Relaxed structures: TaMo2Se2Te4

One point defect at a time was put into TaMo2Se2Te4: Te vacancy (site 4 of 4); Mo-on-Ta antisite. The perfect cell has 36 atoms. Its lattice was held, and the atoms relaxed.

A neutral Te vacancy (site 4 of 4) in TaMo2Se2Te4 (P3m1), 36-atom cell, relaxed in r2SCAN+rVV10 (VASP):
{"group": "P3m1", "cell": {"a": 7.021, "c": 21.301}, "sites": [["Mo", "1a", 0, 0, 0.6821], ["Mo", "1b", "1/3", "2/3", 0.349], ["Mo", "3d", 0.3152, 0.1576, 0.349], ["Mo", "3d", 0.5001, 0.0002, 0.6817], ["Se", "1a", 0, 0, 0.0758], ["Se", "1a", 0, 0, 0.9268], ["Se", "3d", 0.0031, 0.5016, 0.0797], ["Se", "3d", 0.0031, 0.5016, 0.9234], ["Ta", "1b", "1/3", "2/3", 0.0015], ["Ta", "3d", 0.3478, 0.1739, 0.0014], ["Te", "1a", 0, 0, 0.2605], ["Te", "1b", "1/3", "2/3", 0.5969], ["Te", "1b", "1/3", "2/3", 0.7667], ["Te", "3d", 0.0004, 0.5002, 0.4335], ["Te", "3d", 0.3326, 0.1663, 0.5969], ["Te", "3d", 0.3336, 0.1668, 0.767], ["Te", "3d", 0.5037, 0.0074, 0.266]]}

A neutral Te vacancy (site 4 of 4) in TaMo2Se2Te4 (P3m1), 36-atom cell, relaxed in rev-vdW-DF2 (VASP):
{"group": "P3m1", "cell": {"a": 7.002, "c": 21.092}, "sites": [["Mo", "1a", 0, 0, 0.6825], ["Mo", "1b", "1/3", "2/3", 0.3493], ["Mo", "3d", 0.3134, 0.1567, 0.3495], ["Mo", "3d", 0.5001, 0.0002, 0.682], ["Se", "1a", 0, 0, 0.0793], ["Se", "1a", 0, 0, 0.9221], ["Se", "3d", 0.0003, 0.5001, 0.9219], ["Se", "3d", 0.0003, 0.5002, 0.08], ["Ta", "1b", "1/3", "2/3", 0.0009], ["Ta", "3d", 0.3346, 0.1673, 0.0008], ["Te", "1a", 0, 0, 0.2586], ["Te", "1b", "1/3", "2/3", 0.5956], ["Te", "1b", "1/3", "2/3", 0.7688], ["Te", "3d", 0.0002, 0.5001, 0.4354], ["Te", "3d", 0.3325, 0.1662, 0.5956], ["Te", "3d", 0.3337, 0.1669, 0.7691], ["Te", "3d", 0.5036, 0.0073, 0.2649]]}

A neutral Mo-on-Ta antisite in TaMo2Se2Te4 (P3m1), 36-atom cell, relaxed in r2SCAN+rVV10 (VASP):
{"group": "P3m1", "cell": {"a": 7.021, "c": 21.301}, "sites": [["Mo", "1a", 0, 0, 0.6831], ["Mo", "1b", "1/3", "2/3", 0.0007], ["Mo", "1b", "1/3", "2/3", 0.3484], ["Mo", "3d", 0.0001, 0.5001, 0.6831], ["Mo", "3d", 0.3334, 0.1667, 0.3484], ["Se", "1a", 0, 0, 0.0797], ["Se", "1a", 0, 0, 0.9224], ["Se", "3d", 0.001, 0.5005, 0.9251], ["Se", "3d", 0.0015, 0.5008, 0.0768], ["Ta", "3d", 0.3263, 0.1631, 0.0011], ["Te", "1a", 0, 0, 0.2634], ["Te", "1a", 0, 0, 0.4334], ["Te", "1b", "1/3", "2/3", 0.5982], ["Te", "1b", "1/3", "2/3", 0.7684], ["Te", "3d", 0, 0.5, 0.4334], ["Te", "3d", 0.3332, 0.1666, 0.7683], ["Te", "3d", 0.3334, 0.1667, 0.5982], ["Te", "3d", 0.5, 0, 0.2633]]}

A neutral Mo-on-Ta antisite in TaMo2Se2Te4 (P3m1), 36-atom cell, relaxed in rev-vdW-DF2 (VASP):
{"group": "P3m1", "cell": {"a": 7.002, "c": 21.092}, "sites": [["Mo", "1a", 0, 0, 0.0005], ["Mo", "1a", 0, 0, 0.3492], ["Mo", "1c", "2/3", "1/3", 0.6826], ["Mo", "3d", 0.0001, 0.5, 0.3492], ["Mo", "3d", 0.1669, 0.3338, 0.6824], ["Se", "1c", "2/3", "1/3", 0.0804], ["Se", "1c", "2/3", "1/3", 0.9214], ["Se", "3d", 0.1652, 0.3305, 0.0784], ["Se", "3d", 0.1656, 0.3311, 0.9231], ["Ta", "3d", 0.5017, 0.0033, 0.0009], ["Te", "1a", 0, 0, 0.596], ["Te", "1a", 0, 0, 0.7692], ["Te", "1c", "2/3", "1/3", 0.2625], ["Te", "1c", "2/3", "1/3", 0.4358], ["Te", "3d", 0.0005, 0.5002, 0.7695], ["Te", "3d", 0.1666, 0.3333, 0.4358], ["Te", "3d", 0.1667, 0.3334, 0.2624], ["Te", "3d", 0.5001, 0.0002, 0.5959]]}
